La3MoW2N6 (C2/m)

La3MoW2N6 was derived from LaMoN2 (P4/mmm) by replacing 66.7% of the Mo by W in an ordered pattern.

The DFT code relaxed the cell in r2SCAN, with the DFT code's soft PAW datasets, plane waves to 500 eV, Gaussian smearing of 0.1 eV. A copy was also relaxed with PBEsol and the machine-learned potential PET-OMAD-S.

Computing times, on virtual CPUs of a shared AMD EPYC server
Method | k-points | One run
r2SCAN | 7×7×5 | 2 min on 1 CPU
PBEsol | 7×7×5 | 72 s on 1 CPU
PET-OMAD-S | n/a | under 1 s on 1 CPU
One run is the wall time to compute the 12-atom cell from scratch, at fixed geometry with those k-points, plus any analysis of its bands, orbitals and charges, which differs between methods.

A machine-learned potential finds that this structure, once disturbed, distorts and gains at least 35 meV per atom. The density of states is a broadened average over interpolated bands, and can be 20% or more from the value at the Fermi level itself.

{"space_group": "C2/m (No. 12)", "abc_angstrom": [9.098, 5.71, 6.718], "angles": [90, 97.11, 90], "sites": [["N", "8j", 0.4158, 0.2522, 0.1683], ["N", "4f", 0.25, 0.25, 0.5], ["W", "4i", 0.1662, 0, 0.669], ["Mo", "2b", 0, 0.5, 0], ["La", "4i", 0.1668, 0, 0.1666], ["La", "2d", 0, 0.5, 0.5]]}

Formation energy (eV/atom): r2SCAN gives −1.183, PBEsol gives −1.156, PET-OMAD-S gives −0.951
Volume per atom (Å³): r2SCAN gives 14.43, PBEsol gives 14.01, PET-OMAD-S gives 14.32
Bulk modulus (GPa): r2SCAN gives 194, PBEsol gives 200
Density of states within 0.4 eV of E_F (states/eV per atom): r2SCAN gives 0.32, PBEsol gives 0.33

It has no band gap in r2SCAN, and the states at the Fermi level are mainly W d and Mo d.

At 0 K, PBEsol finds no imaginary vibration at the zone centre, though PET-OMAD-S finds it unstable, with imaginary vibration at the zone centre (down to 45i cm⁻¹).